Relaxed structures: TiTaNbMo3

In TiTaNbMo3, every Ti atom was replaced by Al, Ni, Ag or W. Each began in the structure of TiTaNbMo3, and the atoms and the lattice relaxed within its symmetry.

TiTaNbMo3 (Cmm2), relaxed in PBEsol (SIESTA):
{"group": "Cmm2", "cell": {"a": 3.194, "b": 4.571, "c": 13.245}, "sites": [["Mo", "2a", 0, 0, 0.0043], ["Mo", "2a", 0, 0, 0.3294], ["Mo", "2a", 0, 0, 0.6663], ["Nb", "2b", 0, 0.5, 0.8358], ["Ta", "2b", 0, 0.5, 0.4974], ["Ti", "2b", 0, 0.5, 0.1668]]}

AlTaNbMo3 (Cmm2), relaxed in PBEsol (SIESTA):
{"group": "Cmm2", "cell": {"a": 3.23, "b": 4.493, "c": 13.218}, "sites": [["Al", "2b", 0, 0.5, 0.1669], ["Mo", "2a", 0, 0, 0.0071], ["Mo", "2a", 0, 0, 0.3266], ["Mo", "2a", 0, 0, 0.6662], ["Nb", "2b", 0, 0.5, 0.8367], ["Ta", "2b", 0, 0.5, 0.4963]]}

NiTaNbMo3 (Cmm2), relaxed in PBEsol (SIESTA):
{"group": "Cmm2", "cell": {"a": 3.231, "b": 4.323, "c": 13.11}, "sites": [["Mo", "2a", 0, 0, 0.0195], ["Mo", "2a", 0, 0, 0.3144], ["Mo", "2a", 0, 0, 0.666], ["Nb", "2b", 0, 0.5, 0.8432], ["Ni", "2b", 0, 0.5, 0.1668], ["Ta", "2b", 0, 0.5, 0.4901]]}

AgTaNbMo3 (Cmm2), relaxed in PBEsol (SIESTA):
{"group": "Cmm2", "cell": {"a": 3.207, "b": 4.428, "c": 13.782}, "sites": [["Ag", "2b", 0, 0.5, 0.1668], ["Mo", "2a", 0, 0, 0.3371], ["Mo", "2a", 0, 0, 0.6662], ["Mo", "2a", 0, 0, 0.9966], ["Nb", "2b", 0, 0.5, 0.8324], ["Ta", "2b", 0, 0.5, 0.5009]]}

NiTaNbMo3 (Cmm2), held on the lattice of TiTaNbMo3, relaxed in LDA (VASP):
{"group": "Cmm2", "cell": {"a": 3.168, "b": 4.533, "c": 13.13}, "sites": [["Mo", "2a", 0, 0, 0.0173], ["Mo", "2a", 0, 0, 0.3165], ["Mo", "2a", 0, 0, 0.6662], ["Nb", "2b", 0, 0.5, 0.842], ["Ni", "2b", 0, 0.5, 0.1667], ["Ta", "2b", 0, 0.5, 0.4912]]}

NiTaNbMo3 (Cmm2), held on the lattice of TiTaNbMo3, relaxed in PBEsol (SIESTA):
{"group": "Cmm2", "cell": {"a": 3.195, "b": 4.57, "c": 13.245}, "sites": [["Mo", "2a", 0, 0, 0.0167], ["Mo", "2a", 0, 0, 0.3174], ["Mo", "2a", 0, 0, 0.666], ["Nb", "2b", 0, 0.5, 0.8418], ["Ni", "2b", 0, 0.5, 0.1668], ["Ta", "2b", 0, 0.5, 0.4914]]}
